Relaxed structures: MoTaS4

Superlattices of MoTaS4 and MoTaSe4 were built with (0001) interfaces. Each has n planes of S and then n of Se, and n was varied. Each stands free: its atoms and lattice relaxed, so the two kinds of layer share one in-plane lattice. The two pure crystals are given unstrained, in the same structure.

MoTaSe2S2 (P-6m2), 2 + 2 superlattice, relaxed in PBE+D3(BJ) (GPAW):
{"group": "P-6m2", "cell": {"a": 3.285, "c": 12.346}, "sites": [["Mo", "1e", "2/3", "1/3", 0], ["S", "2h", "1/3", "2/3", 0.1233], ["Se", "2i", "2/3", "1/3", 0.3597], ["Ta", "1d", "1/3", "2/3", 0.5]]}

MoTaSe2S2 (P3m1), 4 + 4 superlattice, relaxed in PBE+D3(BJ) (GPAW):
{"group": "P3m1", "cell": {"a": 3.286, "c": 24.674}, "sites": [["Mo", "1a", 0, 0, 0.5039], ["Mo", "1a", 0, 0, 0.996], ["S", "1a", 0, 0, 0.6899], ["S", "1a", 0, 0, 0.8175], ["S", "1c", "2/3", "1/3", 0.0576], ["S", "1c", "2/3", "1/3", 0.9343], ["Se", "1a", 0, 0, 0.1761], ["Se", "1a", 0, 0, 0.3165], ["Se", "1c", "2/3", "1/3", 0.4364], ["Se", "1c", "2/3", "1/3", 0.5716], ["Ta", "1c", "2/3", "1/3", 0.2464], ["Ta", "1c", "2/3", "1/3", 0.7537]]}
